Relaxed structures: Ti6PtIn

In Ti6PtIn at 1.5 GPa, every Pt atom was replaced by Ni, Pd, Ag or Au. Each began in the structure of Ti6PtIn, and the atoms and the lattice relaxed at 1.5 GPa within its symmetry.

Ti6PtIn (Pm-3), at 1.5 GPa, relaxed in AM05 (VASP):
{"group": "Pm-3", "cell": {"a": 5.052}, "sites": [["In", "1b", 0.5, 0.5, 0.5], ["Pt", "1a", 0, 0, 0], ["Ti", "6f", 0, 0.5, 0.2407]]}

Ti6PtIn (Pm-3), at 1.5 GPa, relaxed in r2SCAN+SOC (our DFT code):
{"group": "Pm-3", "cell": {"a": 5.101}, "sites": [["In", "1b", 0.5, 0.5, 0.5], ["Pt", "1a", 0, 0, 0], ["Ti", "6f", 0, 0.5, 0.2398]]}

Ti6PtIn (Pm-3), at 1.5 GPa, relaxed in HISS (our DFT code):
{"group": "Pm-3", "cell": {"a": 5.084}, "sites": [["In", "1b", 0.5, 0.5, 0.5], ["Pt", "1a", 0, 0, 0], ["Ti", "6f", 0, 0.5, 0.2399]]}

Ti6NiIn (Pm-3), at 1.5 GPa, relaxed in r2SCAN (our DFT code):
{"group": "Pm-3", "cell": {"a": 5.056}, "sites": [["In", "1b", 0.5, 0.5, 0.5], ["Ni", "1a", 0, 0, 0], ["Ti", "6f", 0, 0.5, 0.2375]]}

Ti6NiIn (Pm-3), at 1.5 GPa, relaxed in PBEsol (our DFT code):
{"group": "Pm-3", "cell": {"a": 5.007}, "sites": [["In", "1b", 0.5, 0.5, 0.5], ["Ni", "1a", 0, 0, 0], ["Ti", "6f", 0, 0.5, 0.2379]]}

Ti6NiIn (Pm-3), at 1.5 GPa, relaxed in AM05 (VASP):
{"group": "Pm-3", "cell": {"a": 5.007}, "sites": [["In", "1b", 0.5, 0.5, 0.5], ["Ni", "1a", 0, 0, 0], ["Ti", "6f", 0, 0.5, 0.2383]]}

Ti6NiIn (Pm-3), at 1.5 GPa, relaxed in r2SCAN+SOC (our DFT code):
{"group": "Pm-3", "cell": {"a": 5.055}, "sites": [["In", "1b", 0.5, 0.5, 0.5], ["Ni", "1a", 0, 0, 0], ["Ti", "6f", 0, 0.5, 0.2374]]}

Ti6NiIn (Pm-3), at 1.5 GPa, relaxed in HSE06 (our DFT code):
{"group": "Pm-3", "cell": {"a": 5.051}, "sites": [["In", "1b", 0.5, 0.5, 0.5], ["Ni", "1a", 0, 0, 0], ["Ti", "6f", 0, 0.5, 0.238]]}

Ti6NiIn (Pm-3), at 1.5 GPa, relaxed in HISS (our DFT code):
{"group": "Pm-3", "cell": {"a": 5.038}, "sites": [["In", "1b", 0.5, 0.5, 0.5], ["Ni", "1a", 0, 0, 0], ["Ti", "6f", 0, 0.5, 0.2379]]}

Ti6PdIn (Pm-3), at 1.5 GPa, relaxed in r2SCAN (our DFT code):
{"group": "Pm-3", "cell": {"a": 5.114}, "sites": [["In", "1b", 0.5, 0.5, 0.5], ["Pd", "1a", 0, 0, 0], ["Ti", "6f", 0, 0.5, 0.2416]]}

Ti6PdIn (Pm-3), at 1.5 GPa, relaxed in PBEsol (our DFT code):
{"group": "Pm-3", "cell": {"a": 5.064}, "sites": [["In", "1b", 0.5, 0.5, 0.5], ["Pd", "1a", 0, 0, 0], ["Ti", "6f", 0, 0.5, 0.2423]]}

Ti6PdIn (Pm-3), at 1.5 GPa, relaxed in AM05 (VASP):
{"group": "Pm-3", "cell": {"a": 5.062}, "sites": [["In", "1b", 0.5, 0.5, 0.5], ["Pd", "1a", 0, 0, 0], ["Ti", "6f", 0, 0.5, 0.2424]]}

Ti6PdIn (Pm-3), at 1.5 GPa, relaxed in r2SCAN+SOC (our DFT code):
{"group": "Pm-3", "cell": {"a": 5.114}, "sites": [["In", "1b", 0.5, 0.5, 0.5], ["Pd", "1a", 0, 0, 0], ["Ti", "6f", 0, 0.5, 0.2415]]}

Ti6PdIn (Pm-3), at 1.5 GPa, relaxed in HSE06 (our DFT code):
{"group": "Pm-3", "cell": {"a": 5.108}, "sites": [["In", "1b", 0.5, 0.5, 0.5], ["Pd", "1a", 0, 0, 0], ["Ti", "6f", 0, 0.5, 0.2411]]}

Ti6PdIn (Pm-3), at 1.5 GPa, relaxed in HISS (our DFT code):
{"group": "Pm-3", "cell": {"a": 5.099}, "sites": [["In", "1b", 0.5, 0.5, 0.5], ["Pd", "1a", 0, 0, 0], ["Ti", "6f", 0, 0.5, 0.2414]]}

Ti6AgIn (Pm-3), at 1.5 GPa, relaxed in r2SCAN (our DFT code):
{"group": "Pm-3", "cell": {"a": 5.152}, "sites": [["Ag", "1a", 0, 0, 0], ["In", "1b", 0.5, 0.5, 0.5], ["Ti", "6f", 0, 0.5, 0.2453]]}

Ti6AgIn (Pm-3), at 1.5 GPa, relaxed in PBEsol (our DFT code):
{"group": "Pm-3", "cell": {"a": 5.099}, "sites": [["Ag", "1a", 0, 0, 0], ["In", "1b", 0.5, 0.5, 0.5], ["Ti", "6f", 0, 0.5, 0.2455]]}

Ti6AgIn (Pm-3), at 1.5 GPa, relaxed in AM05 (VASP):
{"group": "Pm-3", "cell": {"a": 5.098}, "sites": [["Ag", "1a", 0, 0, 0], ["In", "1b", 0.5, 0.5, 0.5], ["Ti", "6f", 0, 0.5, 0.2456]]}

Ti6AgIn (Pm-3), at 1.5 GPa, relaxed in r2SCAN+SOC (our DFT code):
{"group": "Pm-3", "cell": {"a": 5.151}, "sites": [["Ag", "1a", 0, 0, 0], ["In", "1b", 0.5, 0.5, 0.5], ["Ti", "6f", 0, 0.5, 0.2452]]}

Ti6AgIn (Pm-3), at 1.5 GPa, relaxed in HSE06 (our DFT code):
{"group": "Pm-3", "cell": {"a": 5.152}, "sites": [["Ag", "1a", 0, 0, 0], ["In", "1b", 0.5, 0.5, 0.5], ["Ti", "6f", 0, 0.5, 0.2453]]}

Ti6AgIn (Pm-3), at 1.5 GPa, relaxed in HISS (our DFT code):
{"group": "Pm-3", "cell": {"a": 5.142}, "sites": [["Ag", "1a", 0, 0, 0], ["In", "1b", 0.5, 0.5, 0.5], ["Ti", "6f", 0, 0.5, 0.2457]]}

Ti6AuIn (Pm-3), at 1.5 GPa, relaxed in r2SCAN (our DFT code):
{"group": "Pm-3", "cell": {"a": 5.135}, "sites": [["Au", "1a", 0, 0, 0], ["In", "1b", 0.5, 0.5, 0.5], ["Ti", "6f", 0, 0.5, 0.2438]]}

Ti6AuIn (Pm-3), at 1.5 GPa, relaxed in PBEsol (our DFT code):
{"group": "Pm-3", "cell": {"a": 5.085}, "sites": [["Au", "1a", 0, 0, 0], ["In", "1b", 0.5, 0.5, 0.5], ["Ti", "6f", 0, 0.5, 0.2442]]}

Ti6AuIn (Pm-3), at 1.5 GPa, relaxed in AM05 (VASP):
{"group": "Pm-3", "cell": {"a": 5.083}, "sites": [["Au", "1a", 0, 0, 0], ["In", "1b", 0.5, 0.5, 0.5], ["Ti", "6f", 0, 0.5, 0.2443]]}

Ti6AuIn (Pm-3), at 1.5 GPa, relaxed in r2SCAN+SOC (our DFT code):
{"group": "Pm-3", "cell": {"a": 5.131}, "sites": [["Au", "1a", 0, 0, 0], ["In", "1b", 0.5, 0.5, 0.5], ["Ti", "6f", 0, 0.5, 0.2436]]}

Ti6AuIn (Pm-3), at 1.5 GPa, relaxed in HSE06 (our DFT code):
{"group": "Pm-3", "cell": {"a": 5.134}, "sites": [["Au", "1a", 0, 0, 0], ["In", "1b", 0.5, 0.5, 0.5], ["Ti", "6f", 0, 0.5, 0.2439]]}

Ti6AuIn (Pm-3), at 1.5 GPa, relaxed in HISS (our DFT code):
{"group": "Pm-3", "cell": {"a": 5.123}, "sites": [["Au", "1a", 0, 0, 0], ["In", "1b", 0.5, 0.5, 0.5], ["Ti", "6f", 0, 0.5, 0.2443]]}

Ti6AuIn (Pm-3), at 1.5 GPa, relaxed in rev-vdW-DF2 (CP2K):
{"group": "Pm-3", "cell": {"a": 5.121}, "sites": [["Au", "1a", 0, 0, 0], ["In", "1b", 0.5, 0.5, 0.5], ["Ti", "6f", 0, 0.5, 0.244]]}
